Crystal record: In4AlGaN3P3 (P3m1)

In4AlGaN3P3 was modelled from In4Ga2N3P3 (P3m1; itself made from InN by substitution) by making a 1 + 1 superlattice of Ga and Al (0001) planes (on the ordered crystal's own axes).

Structure relaxed by LDA in the program Quantum ESPRESSO. Relaxed separately: the machine-learned potential PET-OMAD-S.

Computing times, on virtual CPUs of a shared server
Method | k-points | One run
LDA (Quantum ESPRESSO) | 10×10×2 | 3.2 min on 8 CPUs
SCAN (VASP) | 10×10×2 | not given
PET-OMAD-S | n/a | under 1 s on 1 CPU
One run is the wall time to compute the 12-atom cell from scratch, at fixed geometry with those k-points, plus any analysis of its bands, orbitals and charges, which differs between methods.

A machine-learned potential finds that this structure, once disturbed, distorts and gains at least 44 meV per atom. The density of states is a broadened average over interpolated bands, and can be 20% or more from the value at the Fermi level itself. The formation energy's elemental references include orthorhombic P.

data_In4AlGaN3P3
_symmetry_space_group_name_H-M 'P3m1'
_symmetry_Int_Tables_number 156
_cell_length_a 3.667
_cell_length_b 3.667
_cell_length_c 18.313
_cell_angle_alpha 90
_cell_angle_beta 90
_cell_angle_gamma 120
loop_
_atom_site_label
_atom_site_fract_x
_atom_site_fract_y
_atom_site_fract_z
N1 0.6667 0.3333 0.3118
N2 0.3333 0.6667 0.4358
N3 0.6667 0.3333 0.959
P1 0.3333 0.6667 0.1303
P2 0.6667 0.3333 0.6056
P3 0.3333 0.6667 0.8054
Al1 0.3333 0.6667 0.3348
Ga1 0.6667 0.3333 0.8534
In1 0.6667 0.3333 0.1938
In2 0.3333 0.6667 0.9929
In3 0.6667 0.3333 0.4675
In4 0.3333 0.6667 0.6696

Property | Method and value
Formation energy (eV/atom) | LDA gives −0.245, PET-OMAD-S gives −0.151
Volume per atom (Å³) | LDA gives 17.77, PET-OMAD-S gives 18.28
Bulk modulus (GPa) | PET-OMAD-S gives 93
Density of states within 0.4 eV of E_F (states/eV per atom) | LDA gives 0.08

It has no band gap in LDA.

At 0 K, PET-OMAD-S finds no imaginary vibration in a supercell of 48 atoms.